Relaxed structures: In5Ga3Bi8

In In5Ga3Bi8, every Bi atom was replaced by P or As. Each began in the structure of In5Ga3Bi8, and the atoms and the lattice relaxed within its symmetry.

In5Ga3Bi8 (C2/m), relaxed in r2SCAN+SOC (our DFT code):
{"group": "C2/m", "cell": {"a": 15.207, "b": 8.684, "c": 7.595, "beta": 109.14}, "sites": [["Bi", "4i", 0.1143, 0, 0.7472], ["Bi", "4i", 0.1193, 0.5, 0.733], ["Bi", "8j", 0.1185, 0.2392, 0.2504], ["Ga", "2a", 0, 0, 0], ["Ga", "4h", 0, 0.2494, 0.5], ["In", "2b", 0, 0.5, 0], ["In", "4e", 0.25, 0.25, 0], ["In", "4i", 0.2475, 0.5, 0.4835]]}

In5Ga3Bi8 (C2/m), relaxed in HSE12s (our DFT code):
{"group": "C2/m", "cell": {"a": 15.488, "b": 8.55, "c": 7.345, "beta": 108.91}, "sites": [["Bi", "4i", 0.1121, 0, 0.7468], ["Bi", "4i", 0.1194, 0.5, 0.732], ["Bi", "8j", 0.1175, 0.2381, 0.251], ["Ga", "2a", 0, 0, 0], ["Ga", "4h", 0, 0.2512, 0.5], ["In", "2b", 0, 0.5, 0], ["In", "4e", 0.25, 0.25, 0], ["In", "4i", 0.2475, 0.5, 0.481]]}

In5Ga3Bi8 (C2/m), relaxed in LDA (SIESTA):
{"group": "C2/m", "cell": {"a": 15.359, "b": 8.404, "c": 7.249, "beta": 108.35}, "sites": [["Bi", "4i", 0.1134, 0, 0.7469], ["Bi", "4i", 0.1198, 0.5, 0.7338], ["Bi", "8j", 0.1183, 0.2389, 0.2506], ["Ga", "2a", 0, 0, 0], ["Ga", "4h", 0, 0.2512, 0.5], ["In", "2b", 0, 0.5, 0], ["In", "4e", 0.25, 0.25, 0], ["In", "4i", 0.2477, 0.5, 0.4824]]}

In5Ga3P8 (C2/m), unstable to distortion according to a learned potential, relaxed in r2SCAN+SOC (our DFT code):
{"group": "C2/m", "cell": {"a": 13.125, "b": 7.59, "c": 6.55, "beta": 109.28}, "sites": [["Ga", "2a", 0, 0, 0], ["Ga", "4h", 0, 0.2488, 0.5], ["In", "2b", 0, 0.5, 0], ["In", "4e", 0.25, 0.25, 0], ["In", "4i", 0.2491, 0.5, 0.4916], ["P", "4i", 0.1161, 0, 0.7526], ["P", "4i", 0.1202, 0.5, 0.7383], ["P", "8j", 0.1155, 0.2409, 0.2567]]}

In5Ga3As8 (C2/m), unstable to distortion according to a learned potential, relaxed in r2SCAN+SOC (our DFT code):
{"group": "C2/m", "cell": {"a": 13.596, "b": 7.87, "c": 6.793, "beta": 109.38}, "sites": [["As", "4i", 0.1153, 0, 0.7475], ["As", "4i", 0.1192, 0.5, 0.7344], ["As", "8j", 0.1168, 0.2406, 0.2519], ["Ga", "2a", 0, 0, 0], ["Ga", "4h", 0, 0.2492, 0.5], ["In", "2b", 0, 0.5, 0], ["In", "4e", 0.25, 0.25, 0], ["In", "4i", 0.2487, 0.5, 0.4899]]}

In5Ga3As8 (C2/m), unstable to distortion according to a learned potential, relaxed in HSE12s (our DFT code):
{"group": "C2/m", "cell": {"a": 13.574, "b": 7.864, "c": 6.789, "beta": 109.27}, "sites": [["As", "4i", 0.1188, 0, 0.7567], ["As", "4i", 0.1221, 0.5, 0.7416], ["As", "8j", 0.1135, 0.2399, 0.26], ["Ga", "2a", 0, 0, 0], ["Ga", "4h", 0, 0.2512, 0.5], ["In", "2b", 0, 0.5, 0], ["In", "4e", 0.25, 0.25, 0], ["In", "4i", 0.2485, 0.5, 0.4894]]}

In5Ga3As8 (C2/m), unstable to distortion according to a learned potential, relaxed in LDA (SIESTA):
{"group": "C2/m", "cell": {"a": 13.528, "b": 7.815, "c": 6.745, "beta": 109.46}, "sites": [["As", "4i", 0.1142, 0, 0.7464], ["As", "4i", 0.119, 0.5, 0.7337], ["As", "8j", 0.1173, 0.24, 0.2512], ["Ga", "2a", 0, 0, 0], ["Ga", "4h", 0, 0.2492, 0.5], ["In", "2b", 0, 0.5, 0], ["In", "4e", 0.25, 0.25, 0], ["In", "4i", 0.2483, 0.5, 0.4879]]}
